Relaxed structures: Sr2PtTeO6

Biaxial strain was applied to Sr2PtTeO6 in the (100) plane. Positive strain is tensile. Indices refer to the conventional cell of the ordered crystal (I4/m). The atoms and the rest of the lattice relaxed, so that the only stress is the imposed one.

Sr2PtTeO6 (I4/m), -1.5% biaxial strain in the (100) plane, relaxed in PBE (VASP):
{"group": "C2/m", "cell": {"a": 8.149, "b": 8.245, "c": 5.674, "beta": 134.06}, "sites": [["O", "4g", 0, 0.2497, 0], ["O", "4i", 0.195, 0, 0.4975], ["O", "4i", 0.1993, 0.5, 0.8914], ["Pt", "2a", 0, 0, 0], ["Sr", "4h", 0, 0.2485, 0.5], ["Te", "2b", 0, 0.5, 0]]}

Sr2PtTeO6 (I4/m), -0.75% biaxial strain in the (100) plane, relaxed in PBE (VASP):
{"group": "C2/m", "cell": {"a": 8.147, "b": 8.308, "c": 5.717, "beta": 134.53}, "sites": [["O", "4g", 0, 0.2497, 0], ["O", "4i", 0.1935, 0, 0.4964], ["O", "4i", 0.198, 0.5, 0.8901], ["Pt", "2a", 0, 0, 0], ["Sr", "4h", 0, 0.2492, 0.5], ["Te", "2b", 0, 0.5, 0]]}

Sr2PtTeO6 (I4/m), +0.75% biaxial strain in the (100) plane, relaxed in PBE (VASP):
{"group": "C2/m", "cell": {"a": 8.141, "b": 8.433, "c": 5.713, "beta": 134.54}, "sites": [["O", "4g", 0, 0.2497, 0], ["O", "4i", 0.1919, 0, 0.4966], ["O", "4i", 0.1963, 0.5, 0.8868], ["Pt", "2a", 0, 0, 0], ["Sr", "4h", 0, 0.2492, 0.5], ["Te", "2b", 0, 0.5, 0]]}

Sr2PtTeO6 (I4/m), +1.5% biaxial strain in the (100) plane, relaxed in PBE (VASP):
{"group": "C2/m", "cell": {"a": 8.138, "b": 8.496, "c": 5.667, "beta": 134.08}, "sites": [["O", "4g", 0, 0.2498, 0], ["O", "4i", 0.1919, 0, 0.498], ["O", "4i", 0.196, 0.5, 0.885], ["Pt", "2a", 0, 0, 0], ["Sr", "4h", 0, 0.2483, 0.5], ["Te", "2b", 0, 0.5, 0]]}

Sr2PtTeO6 (I4/m), +1.5% biaxial strain in the (100) plane, other dimensions held, relaxed in PBE (VASP):
{"group": "C2/m", "cell": {"a": 8.207, "b": 8.496, "c": 5.76, "beta": 134.57}, "sites": [["O", "4g", 0, 0.2496, 0], ["O", "4i", 0.1926, 0, 0.889], ["O", "4i", 0.1974, 0.5, 0.5059], ["Pt", "2a", 0, 0, 0], ["Sr", "4h", 0, 0.2491, 0.5], ["Te", "2b", 0, 0.5, 0]]}
